Relaxed structures: GeSiO4

One point defect at a time was put into GeSiO4: O vacancy (site 3 of 5); Si vacancy; F interstitial. The perfect cell has 36 atoms. Its lattice was held, and the atoms relaxed.

GeSiO4 (C2), relaxed in r2SCAN:
{"group": "C2", "cell": {"a": 8.893, "b": 5.022, "c": 8.405, "beta": 91.0}, "sites": [["Ge", "4c", 0.1651, 0.4745, 0.5654], ["O", "2a", 0, 0.4381, 0], ["O", "2b", 0, 0.3176, 0.5], ["O", "4c", 0.1554, 0.6133, 0.7536], ["O", "4c", 0.1951, 0.7318, 0.4304], ["O", "4c", 0.2225, 0.7773, 0.0408], ["Si", "4c", 0.1639, 0.5252, 0.9389]]}

A neutral O vacancy (site 3 of 5) in GeSiO4 (C2), 36-atom cell, relaxed in r2SCAN:
35
Lattice="0.0719 0 -8.4043 -4.4462 -7.5336 0.0393 -4.4462 7.5336 0.0393" pbc="T T T"
O -2.496 -3.521 -8.195
O -4.373 -0.286 -8.159
O -2.452 1.48 -8.14
O -6.918 -1.058 -8.026
O -6.335 1.503 -7.985
Si -5.829 -4.873 -7.863
Si -1.429 -2.351 -7.895
Si -5.836 0.035 -7.571
O -5.688 -4.532 -6.288
O -1.391 -2.012 -6.316
Ge -5.81 -0.21 -5.166
O -7.13 -1.331 -4.786
O -2.686 1.236 -4.704
Ge -1.387 2.394 -4.705
O -2.75 -3.768 -4.558
Ge -5.904 4.928 -4.645
O -4.387 -0.945 -4.392
O -4.398 -5.949 -4.086
O -6.007 1.204 -4.116
O -4.426 4.151 -4.135
Ge -3.04 -0.122 -3.663
Ge -2.935 4.945 -3.664
O -6.13 -3.806 -3.585
O -1.713 -1.257 -3.607
Ge -7.284 2.261 -3.636
O -7.489 -1.93 -2.018
O -3.311 0.442 -2.037
O -7.099 2.529 -1.931
Si -7.464 -2.358 -0.463
Si -3.048 0.148 -0.47
O -1.965 -1.026 -0.284
Si -7.374 2.563 -0.348
O -6.412 -3.551 -0.225
O -4.469 -5.319 -0.064
O -4.484 4.738 0.019

A neutral O vacancy (site 3 of 5) in GeSiO4 (C2), 36-atom cell, relaxed in PBEsol:
35
Lattice="0.066 0 -8.421 -4.4553 -7.5667 0.0362 -4.4553 7.5667 0.0362" pbc="T T T"
O -2.512 -3.536 -8.197
O -4.387 -0.291 -8.176
O -2.464 1.484 -8.151
O -6.942 -1.064 -8.043
O -6.354 1.512 -8.005
Si -5.848 -4.895 -7.881
Si -1.439 -2.36 -7.908
Si -5.856 0.036 -7.591
O -5.706 -4.539 -6.303
O -1.399 -1.998 -6.326
Ge -5.828 -0.21 -5.177
O -7.156 -1.343 -4.817
O -2.7 1.236 -4.732
Ge -1.394 2.403 -4.714
Ge -5.921 4.949 -4.657
O -2.768 -3.788 -4.592
O -4.398 -0.96 -4.408
O -4.41 -5.987 -4.093
O -6.01 1.205 -4.108
O -4.44 4.155 -4.147
Ge -3.047 -0.125 -3.676
Ge -7.3 2.274 -3.651
Ge -2.943 4.964 -3.677
O -6.141 -3.828 -3.58
O -1.715 -1.27 -3.598
O -7.502 -1.927 -2.031
O -3.32 0.458 -2.046
O -7.103 2.565 -1.942
Si -7.479 -2.37 -0.471
Si -3.052 0.148 -0.476
Si -2.933 -4.987 -0.391
O -1.967 -1.034 -0.295
O -6.423 -3.569 -0.236
O -4.48 -5.346 -0.072
O -4.494 4.752 0.016

A neutral Si vacancy in GeSiO4 (C2), 36-atom cell, spin-polarized, relaxed in r2SCAN:
35
Lattice="0.0719 0 -8.4043 -4.4462 -7.5336 0.0393 -4.4462 7.5336 0.0393" pbc="T T T"
O -4.273 -5.315 -8.27
O -4.231 4.683 -8.159
O -2.287 -3.598 -8.086
O -6.581 -1.251 -8.106
Si -5.59 0.019 -8.097
O -2.349 1.16 -8.034
Si -5.814 -5.061 -7.845
Si -5.731 5.185 -7.789
O -5.183 0.19 -6.526
O -5.98 -4.791 -6.254
O -1.466 -1.815 -6.304
Ge -5.784 -0.105 -4.907
O -7.179 -1.154 -4.765
O -2.835 -3.643 -4.682
Ge -1.577 -2.435 -4.675
Ge -1.538 2.371 -4.592
O -4.513 4.324 -4.209
O -4.466 -5.889 -4.097
O -6.091 1.394 -4.067
O -2.856 1.364 -4.064
O -4.529 -0.911 -3.998
O -6.141 -3.636 -3.739
Ge -7.413 2.451 -3.667
Ge -3.003 5.04 -3.701
O -1.844 -1.206 -3.444
Ge -3.198 -0.119 -3.199
O -2.953 -4.588 -2.044
O -7.571 -2.039 -1.99
O -3.76 0.51 -1.574
O -4.485 -0.49 -0.8
Si -7.35 -2.497 -0.454
O -1.554 -1.078 -0.453
Si -7.338 2.624 -0.42
O -6.408 -3.807 -0.32
O -6.325 1.383 -0.205

A neutral Si vacancy in GeSiO4 (C2), 36-atom cell, spin-polarized, relaxed in PBEsol:
35
Lattice="0.066 0 -8.421 -4.4553 -7.5667 0.0362 -4.4553 7.5667 0.0362" pbc="T T T"
O -4.295 -5.332 -8.282
O -2.311 1.001 -8.256
O -2.313 -3.572 -8.117
O -6.564 -1.308 -8.136
Si -5.659 0.019 -8.061
O -4.284 4.769 -8.139
Si -1.355 -2.249 -7.902
Si -1.421 2.353 -7.945
O -5.201 0.181 -6.505
O -1.52 -1.747 -6.34
O -1.625 2.606 -6.34
Ge -5.768 -0.086 -4.854
O -2.826 -3.637 -4.701
Ge -1.552 -2.43 -4.733
O -7.184 -1.114 -4.724
Ge -1.512 2.373 -4.621
O -4.491 4.338 -4.285
O -4.43 -5.916 -4.148
O -4.487 -0.896 -3.959
O -6.04 1.44 -4.036
O -2.828 1.433 -3.922
O -6.089 -3.616 -3.84
Ge -7.4 2.485 -3.678
Ge -2.989 5.048 -3.718
O -1.766 -1.204 -3.456
Ge -3.118 -0.124 -3.177
O -2.953 -4.6 -2.042
O -7.576 -2.107 -1.995
O -3.865 0.531 -1.533
O -4.502 -0.454 -0.788
O -1.699 -1.031 -0.522
Si -2.909 -4.904 -0.446
Si -7.399 -2.555 -0.439
O -6.521 -3.916 -0.296
O -6.362 1.393 -0.167

A neutral F interstitial in GeSiO4 (C2), 36-atom cell, spin-polarized, relaxed in r2SCAN:
37
Lattice="0.0719 0 -8.4043 -4.4462 -7.5336 0.0393 -4.4462 7.5336 0.0393" pbc="T T T"
O -4.42 4.725 -8.259
O -4.447 -5.354 -8.119
O -2.478 -3.572 -8.021
O -6.891 -1.1 -7.97
O -2.489 1.419 -7.936
Si -1.44 -2.344 -7.819
Si -5.869 0.126 -7.781
Si -5.938 -4.869 -7.69
O -1.42 -1.895 -6.269
O -5.875 -4.387 -6.153
O -5.758 0.544 -6.223
O -2.687 -3.819 -4.737
O -7.064 -1.363 -4.655
O -2.58 1.171 -4.685
Ge -5.802 -5.126 -4.58
Ge -5.841 -0.135 -4.628
Ge -5.871 4.92 -4.648
O -4.356 4.127 -4.281
O -4.299 -5.867 -4.116
O -4.358 -0.898 -4.107
Ge -2.899 -0.11 -3.557
Ge -2.946 4.876 -3.576
O -1.658 -1.332 -3.528
O -6.129 1.134 -3.476
Ge -7.258 2.457 -3.487
O -6.143 -3.864 -3.423
F -6.009 3.45 -2.357
O -3.025 0.614 -1.985
O -3.507 -4.604 -1.884
O -7.587 -1.987 -1.949
Si -3.022 0.163 -0.432
Si -3.043 5.147 -0.424
Si -3.09 -4.911 -0.294
O -2.005 -1.076 -0.272
O -6.465 -3.62 -0.192
O -6.486 1.423 -0.178
O -4.5 -0.292 0.034

A neutral F interstitial in GeSiO4 (C2), 36-atom cell, spin-polarized, relaxed in PBEsol:
37
Lattice="0.066 0 -8.421 -4.4553 -7.5667 0.0362 -4.4553 7.5667 0.0362" pbc="T T T"
O -4.441 -0.299 -8.38
O -4.433 4.738 -8.273
O -4.455 -5.382 -8.12
O -2.493 -3.587 -8.049
O -6.916 -1.101 -7.984
O -2.503 1.429 -7.946
Si -1.45 -2.358 -7.83
Si -5.888 0.131 -7.795
Si -5.955 -4.889 -7.702
O -1.43 -1.908 -6.272
O -5.894 -4.397 -6.159
O -5.785 0.563 -6.233
O -2.729 -3.853 -4.785
O -7.093 -1.377 -4.686
O -2.597 1.175 -4.705
Ge -5.813 -5.154 -4.58
Ge -5.866 -0.133 -4.636
Ge -5.92 4.926 -4.646
O -4.368 4.138 -4.31
O -4.307 -5.906 -4.112
O -4.377 -0.915 -4.119
Ge -2.915 -0.111 -3.565
Ge -2.949 4.9 -3.581
O -1.667 -1.342 -3.523
O -6.146 1.127 -3.463
Ge -7.263 2.482 -3.48
O -6.161 -3.887 -3.412
F -5.947 3.512 -2.5
O -7.605 -1.983 -1.956
O -3.028 0.625 -1.987
O -3.517 -4.633 -1.893
Si -3.026 0.164 -0.429
Si -3.047 5.171 -0.422
Si -3.097 -4.933 -0.319
O -2 -1.077 -0.266
O -6.47 -3.632 -0.194
O -6.49 1.433 -0.187
